Relaxed structures: CuZnSe2

Films of CuZnSe2 with (11-20) faces were cut to different thicknesses. Each has the bulk's composition, and bare surfaces. Indices refer to the conventional cell of the ordered crystal (R3m). On the cubic axes of the simpler crystal in which Cu and Zn aren't told apart, (11-20) is of the type {110}. The in-plane lattice was held at the bulk's, and all atoms relaxed.

The (11-20) surface of CuZnSe2 (R3m), 3.9 Å film, relaxed in PBEsol (GPAW):
8
Lattice="6.7986 0.0008 0 -2.2287 6.3619 0 0 0 14.9458" pbc="T T F"
Se 3.559 2.333 6.172
Se -0.911 5.399 6.422
Cu 5.484 3.207 7.143
Zn 3.265 0.197 7.219
Zn 2.15 3.378 7.727
Cu 6.599 0.026 7.803
Se 0.203 2.218 8.524
Se 2.444 5.514 8.774

The (11-20) surface of CuZnSe2 (R3m), 5.8 Å film, relaxed in PBEsol (GPAW):
12
Lattice="6.7986 0.0008 0 -2.2287 6.3619 0 0 0 16.8916" pbc="T T F"
Se 3.34 2.404 6.245
Se -1.046 5.439 6.46
Zn 3.237 0.142 6.924
Cu 5.353 3.209 7.024
Se 0.173 2.365 8.446
Zn 2.561 3.09 8.446
Se 2.577 5.561 8.446
Cu -1.916 6.36 8.446
Cu 5.353 3.209 9.868
Zn 3.237 0.142 9.967
Se -1.046 5.439 10.432
Se 3.34 2.404 10.646

The (11-20) surface of CuZnSe2 (R3m), 7.8 Å film, relaxed in PBEsol (GPAW):
16
Lattice="6.7986 0.0008 0 -2.2287 6.3619 0 0 0 18.8374" pbc="T T F"
Se 3.345 2.354 6.157
Se -1.05 5.412 6.502
Zn 3.19 0.177 7.046
Cu 5.316 3.203 7
Zn 2.44 3.121 8.246
Cu 0.191 0.045 8.34
Se 0.077 2.41 8.508
Se 2.487 5.547 8.546
Se 3.601 2.366 10.292
Se -1.038 5.591 10.329
Cu -0.923 3.226 10.497
Zn 1.325 6.302 10.591
Cu 6.43 0.022 11.838
Zn 2.075 3.358 11.792
Se 0.064 2.231 12.335
Se 2.231 5.535 12.68
